Computed properties of LaLiSi3 (I4mm)

LaLiSi3 was derived from LaRhSi3 (I4mm) by replacing Rh by Li.

Structure relaxed by PBEsol in a DFT program. Relaxed separately: the machine-learned potential PET-MAD-S 1.6.

Computing times, on virtual CPUs of a shared Intel Xeon (Granite Rapids) server
Method | k-points | One run
PBEsol | 10×10×10 | 48 s on 1 CPU
r2SCAN | 10×10×10 | 28 s on 1 CPU
PET-MAD-S 1.6 | n/a | under 1 s on 1 CPU
One run is the wall time to compute the 5-atom cell from scratch, at fixed geometry with those k-points, plus any analysis of its bands, orbitals and charges, which differs between methods.

A machine-learned potential finds that this structure, once disturbed, distorts and gains at least 11 meV per atom. The plasma energy is the unscreened one, from the bands' slopes on the Fermi surface, which was sampled on a fine grid of its own, and not on the k-mesh. It is not the plasmon's energy, which is shifted by transitions between bands. Among metals that have been measured, Drude fits to optical data mostly come within 10% of such values for simple and noble metals. They are up to about 40% lower for transition metals and their compounds, and lower still for strongly correlated ones. The mean over directions is a root mean square, and can be far from the value in any one direction: here the values in the basal plane and along c differ by a factor of up to 2.8. The product ρλ of resistivity and mean free path follows from the Fermi surface alone, which was sampled on a fine grid of its own, and not on the k-mesh. It assumes one mean free path λ for all electrons, and gives neither ρ nor λ by itself. The smaller it is, the less resistivity a thin film's or wire's surfaces add. As a guide to real films it is rough: among metals that have been measured, fits to resistivity against thickness match it for some, and are larger for most, at times tenfold. The mean over directions is a harmonic one, and can be far from the value in any one direction: here the values in the basal plane and along c differ by a factor of up to 5.6.

The crystal is tetragonal (I4mm). Its primitive cell in extended XYZ format, in Å:
5
Lattice="0 -4.3387 0 -4.3387 0 0 2.1694 -2.1694 -4.8153" pbc="T T T"
Si -2.169 -2.169 -1.063
Si 0 -2.169 -2.212
Si -2.169 -4.339 -2.212
Li 0 -4.339 -3.425
La -2.169 -2.169 -4.668

Formation energy (eV/atom): PBEsol gives −0.395, PET-MAD-S 1.6 gives −0.340
Volume per atom (Å³): PBEsol gives 18.13, PET-MAD-S 1.6 gives 18.29
Drude plasma energy (mean over directions), in eV: PBEsol gives 5.74
Resistivity times mean free path, ρλ (mean over directions), in 10⁻¹⁶ Ω m²: PBEsol gives 12.4

It has no band gap in PBEsol, and the states at the Fermi level are mainly Si p and La d.

At 0 K, PBEsol finds it unstable, with imaginary vibration at the zone centre (down to 66i cm⁻¹).